Relaxed structures: TaNbC2

Films of TaNbC2 with (11-20) faces were cut to different thicknesses. Each has the bulk's composition, and bare surfaces. The in-plane lattice was held at the bulk's, and all atoms relaxed.

TaNbC2 (P-6m2), relaxed in PBEsol (VASP):
{"group": "P-6m2", "cell": {"a": 3.026, "c": 5.721}, "sites": [["C", "2h", "1/3", "2/3", 0.2491], ["Nb", "1f", "2/3", "1/3", 0.5], ["Ta", "1e", "2/3", "1/3", 0]]}

The (11-20) surface of TaNbC2 (P-6m2), 4.5 Å film, relaxed in PBEsol (VASP):
12
Lattice="5.7213 0 0 0 5.2403 0 0 0 16.0231" pbc="T T F"
Ta 0 4.514 6.632
Nb 2.861 4.518 6.61
C 1.434 0.737 6.721
C 4.287 0.737 6.721
Ta 0 1.722 8.012
Nb 2.861 1.725 8.012
C 1.425 3.492 8.012
C 4.297 3.492 8.012
C 1.434 0.737 9.302
C 4.287 0.737 9.302
Ta 0 4.514 9.391
Nb 2.861 4.518 9.413

The (11-20) surface of TaNbC2 (P-6m2), 6.0 Å film, relaxed in PBEsol (VASP):
16
Lattice="5.7213 0 0 0 5.2403 0 0 0 17.5346" pbc="T T F"
Ta 0 4.519 6.634
Nb 2.861 4.537 6.561
C 1.438 0.721 6.802
C 4.283 0.721 6.802
C 1.432 3.493 7.944
C 4.29 3.493 7.944
Ta 0 1.74 8.023
Nb 2.861 1.737 8.04
Ta 0 4.36 9.512
Nb 2.861 4.357 9.494
C 1.432 0.873 9.59
C 4.29 0.873 9.59
C 1.438 3.341 10.732
C 4.283 3.341 10.732
Ta 0 1.899 10.901
Nb 2.861 1.917 10.973

The (11-20) surface of TaNbC2 (P-6m2), 7.6 Å film, relaxed in PBEsol (VASP):
20
Lattice="5.7213 0 0 0 5.2403 0 0 0 19.0462" pbc="T T F"
Nb 2.861 4.544 6.555
C 1.438 0.735 6.742
C 4.283 0.735 6.742
Ta 0 4.519 6.651
Ta 0 1.713 8.013
Nb 2.861 1.724 8
C 1.435 3.495 7.954
C 4.286 3.495 7.954
C 1.433 0.87 9.523
C 4.288 0.87 9.523
Ta 0 4.375 9.523
Nb 2.861 4.368 9.523
Ta 0 1.713 11.033
Nb 2.861 1.724 11.046
C 1.435 3.495 11.093
C 4.286 3.495 11.093
C 1.438 0.735 12.304
C 4.283 0.735 12.304
Ta 0 4.519 12.395
Nb 2.861 4.544 12.491

The (11-20) surface of TaNbC2 (P-6m2), 9.1 Å film, relaxed in PBEsol (VASP):
24
Lattice="5.7213 0 0 0 5.2403 0 0 0 20.5577" pbc="T T F"
Ta 0 4.527 6.648
Nb 2.861 4.557 6.551
C 1.436 0.742 6.737
C 4.286 0.742 6.737
C 1.434 3.487 7.947
C 4.287 3.487 7.947
Ta 0 1.716 8.021
Nb 2.861 1.722 8.009
C 1.431 0.87 9.537
C 4.29 0.87 9.537
Ta 0 4.366 9.507
Nb 2.861 4.357 9.481
C 1.431 3.49 11.021
C 4.29 3.49 11.021
Ta 0 1.746 11.051
Nb 2.861 1.737 11.076
Ta 0 4.337 12.537
Nb 2.861 4.342 12.548
C 1.434 0.866 12.611
C 4.287 0.866 12.611
C 1.436 3.362 13.82
C 4.286 3.362 13.82
Ta 0 1.907 13.91
Nb 2.861 1.937 14.007
